Relaxed structures: FeNiSe4

In FeNiSe4, every Ni atom was replaced by Pd or Pt. Each began in the structure of FeNiSe4, and the atoms and the lattice relaxed within its symmetry.

FeNiSe4 (P21/c), spin-polarized, relaxed in PBEsol:
{"group": "P2_1/c", "cell": {"a": 5.756, "b": 5.782, "c": 5.764, "beta": 90.42}, "sites": [["Fe", "2d", 0.5, 0, 0.5], ["Ni", "2a", 0, 0, 0], ["Se", "4e", 0.1326, 0.6233, 0.8802], ["Se", "4e", 0.3813, 0.1303, 0.8684]]}

FeNiSe4 (P21/c), spin-polarized, relaxed in HSE06 (doubtful):
{"group": "P2_1/c", "cell": {"a": 5.97, "b": 5.946, "c": 5.957, "beta": 90.27}, "sites": [["Fe", "2d", 0.5, 0, 0.5], ["Ni", "2a", 0, 0, 0], ["Se", "4e", 0.1229, 0.6085, 0.89], ["Se", "4e", 0.3938, 0.12, 0.8798]]}

FePdSe4 (P21/c), relaxed in HSE06:
{"group": "P2_1/c", "cell": {"a": 5.944, "b": 5.88, "c": 6.269, "beta": 92.6}, "sites": [["Fe", "2d", 0.5, 0, 0.5], ["Pd", "2a", 0, 0, 0], ["Se", "4e", 0.1315, 0.1164, 0.5947], ["Se", "4e", 0.3964, 0.6219, 0.6169]]}

FePtSe4 (P21/c), relaxed in r2SCAN (doubtful):
{"group": "P2_1/c", "cell": {"a": 5.989, "b": 5.967, "c": 5.96, "beta": 90.67}, "sites": [["Fe", "2d", 0.5, 0, 0.5], ["Pt", "2a", 0, 0, 0], ["Se", "4e", 0.1434, 0.6176, 0.8832], ["Se", "4e", 0.3908, 0.1353, 0.8641]]}

FePtSe4 (P21/c), relaxed in HSE06 (doubtful):
{"group": "P2_1/c", "cell": {"a": 6.423, "b": 5.81, "c": 5.907, "beta": 95.87}, "sites": [["Fe", "2d", 0.5, 0, 0.5], ["Pt", "2a", 0, 0, 0], ["Se", "4e", 0.1224, 0.6119, 0.8934], ["Se", "4e", 0.4203, 0.1286, 0.8601]]}

FePtSe4 (P21/c), held on the lattice of FeNiSe4, relaxed in PBEsol:
{"group": "P2_1/c", "cell": {"a": 5.756, "b": 5.782, "c": 5.764, "beta": 90.42}, "sites": [["Fe", "2d", 0.5, 0, 0.5], ["Pt", "2a", 0, 0, 0], ["Se", "4e", 0.1455, 0.6184, 0.8835], ["Se", "4e", 0.3893, 0.1393, 0.86]]}

FePtSe4 (P21/c), held on the lattice of FeNiSe4, relaxed in r2SCAN:
{"group": "P2_1/c", "cell": {"a": 5.922, "b": 5.881, "c": 5.887, "beta": 90.56}, "sites": [["Fe", "2d", 0.5, 0, 0.5], ["Pt", "2a", 0, 0, 0], ["Se", "4e", 0.1445, 0.6178, 0.8828], ["Se", "4e", 0.3902, 0.1362, 0.8631]]}

FePtSe4 (P21/c), held on the lattice of FeNiSe4, relaxed in HSE06:
{"group": "P2_1/c", "cell": {"a": 5.971, "b": 5.946, "c": 5.958, "beta": 90.27}, "sites": [["Fe", "2d", 0.5, 0, 0.5], ["Pt", "2a", 0, 0, 0], ["Se", "4e", 0.1398, 0.6192, 0.8807], ["Se", "4e", 0.3961, 0.1283, 0.8733]]}
